NbPbC2 (P-3m1)

This crystal was modelled from GeSiC2 (C2/m; itself made from C by substitution) by replacing Ge by Nb, then replacing Si by Pb.

How was it computed?
Structure relaxed by PBEsol in the program VASP. Relaxed separately: the machine-learned potential PET-OMAD-S.

Computing times, on virtual CPUs of a shared server
Method | k-points | One run
PBEsol (VASP) | 11×11×4 | 4 min on 1 CPU
r2SCAN (VASP) | 11×11×4 | 7.1 min on 2 CPUs
PET-OMAD-S | n/a | under 1 s on 1 CPU
One run is the wall time to compute the 8-atom cell from scratch, at fixed geometry with those k-points, plus any analysis of its bands, orbitals and charges, which differs between methods.

An atom moved by 1.2 Å as the cell relaxed, so its bonds may not be those that it was built with. The cell's proportions changed by 27% as it relaxed. A machine-learned potential finds that this structure, once disturbed, distorts and gains at least 36 meV per atom. The density of states is a broadened average over interpolated bands, and can be 20% or more from the value at the Fermi level itself. The formation energy's elemental references include diamond-cubic C.

What does the calculation predict?
Property | Method and value
Formation energy (eV/atom) | PBEsol gives 0.767, PET-OMAD-S gives 0.770
Volume per atom (Å³) | PBEsol gives 16.43, PET-OMAD-S gives 16.69
Density of states at E_F (states/eV per atom) | PBEsol gives 0.37

It has no band gap in PBEsol, and the states at the Fermi level are mainly C p and Nb d.

What is known of its stability?
At 0 K, PET-OMAD-S finds it unstable against strain. In PBEsol it is unstable against its elements.

Where are the atoms?
The crystal is trigonal, P-3m1 (No. 164), with a = 3.605 Å, c = 11.681 Å. Its sites are C 2d (2/3, 1/3, 0.2830), 2d (1/3, 2/3, 0.0896); Pb 2d (1/3, 2/3, 0.3707); Nb 2d (2/3, 1/3, 0.1040).